Computed properties of CaSrAl7Ge (P4mm)

CaSrAl7Ge was derived from BaSrAl7Ge (P4mm; itself made from Sr2Al7Ge by substitution) by replacing Ba by Ca.

The geometry is from PBE (Quantum ESPRESSO, 50 Ry cutoff) under symmetry constraints. Values from the machine-learned potential PET-OMat-S follow a separate relaxation.

Computing times, on virtual CPUs of a shared server
Method | k-points | One run
PBE (Quantum ESPRESSO) | 8×8×3 | 84 s on 4 CPUs
rSCAN (VASP) | 8×8×3 | not given
PET-OMat-S | n/a | under 1 s on 1 CPU
One run is the wall time to compute the 10-atom cell from scratch, at fixed geometry with those k-points, plus any analysis of its bands, orbitals and charges, which differs between methods.

The density of states is a broadened average over interpolated bands, and can be 20% or more from the value at the Fermi level itself. In a related crystal, the density of states at E_F still moved on a denser k-mesh.

The crystal is tetragonal (P4mm). Its primitive cell in POSCAR format:
CaSrAl7Ge
1.0
0 -4.4237 0
-4.4237 0 0
0 0 -11.0626
Al Ge Sr Ca
7 1 1 1
Direct
0.5 0 0.7469
0 0.5 0.2523
0 0.5 0.7469
0.5 0 0.2523
0 0 0.3858
0 0 0.6174
0.5 0.5 0.1179
0.5 0.5 0.8838
0 0 0.0013
0.5 0.5 0.4955

Property | PBE | PET-OMat-S
Formation energy (eV/atom) | −0.232 | −0.241
Volume per atom (Å³) | 21.65 | 21.62
Bulk modulus (GPa) | n/a | 55
Density of states at E_F (states/eV per atom) | 0.35 | n/a

It has no band gap in PBE.

At 0 K, PET-OMat-S finds no imaginary vibration in a supercell of 40 atoms.